Crystal record: Ru9Ni (P-6m2)

The starting structure is that of Ru (P6_3/mmc), with 1/10 of the Ru replaced by Ni in one ordered arrangement.

Method
Structure relaxed by r2SCAN in the program VASP. Also run on that structure: the hybrid HSE06 (VASP). Relaxed separately: the machine-learned potential PET-OMat-S.

Computing times, on virtual CPUs of a shared AMD EPYC server
Method | k-points | One run
r2SCAN (VASP) | 13×13×2 | not given
r2SCAN (GPAW) | 13×13×2 | 3.8 min on 8 CPUs
LAK (VASP) | 13×13×2 | not given
HSE06 (VASP) | 12×12×2 | not given
PET-OMat-S | n/a | under 1 s on 1 CPU
One run is the wall time to compute the 10-atom cell from scratch, at fixed geometry with those k-points, plus any analysis of its bands, orbitals and charges, which differs between methods. HSE06 (VASP) takes its exact exchange from every second k-point along each axis.

The properties listed below are for a state with no moment on Ni. HSE06 tends to make a metal's bands too wide and its moments too large, so a GGA is often nearer to measurement. The density of states is a broadened average over interpolated bands, and can be 20% or more from the value at the Fermi level itself.

Structure
data_Ru9Ni
_symmetry_space_group_name_H-M 'P-6m2'
_symmetry_Int_Tables_number 187
_cell_length_a 2.7
_cell_length_b 2.7
_cell_length_c 21.084
_cell_angle_alpha 90
_cell_angle_beta 90
_cell_angle_gamma 120
loop_
_atom_site_label
_atom_site_fract_x
_atom_site_fract_y
_atom_site_fract_z
Ni1 0.6667 0.3333 0
Ru1 0.3333 0.6667 0.2972
Ru2 0.6667 0.3333 0.1957
Ru3 0.3333 0.6667 0.0964
Ru4 0.6667 0.3333 0.399
Ru5 0.3333 0.6667 0.5

Properties
Property | r2SCAN | HSE06 | PET-OMat-S
Formation energy (eV/atom) | 0.038 | n/a | 0.029
Volume per atom (Å³) | 13.31 | n/a | 13.54
Bulk modulus (GPa) | n/a | n/a | 281
Density of states at E_F (states/eV per atom) | 0.87 | 0.59 | n/a

It has no band gap in r2SCAN, and the states at the Fermi level are mainly Ru d. It has none in HSE06 either. The tight-binding model GFN1-xTB disagrees on the bulk modulus, giving 176 GPa.

Stability
At 0 K, PET-OMat-S finds no imaginary vibration at the zone centre. In r2SCAN it is unstable against its elements.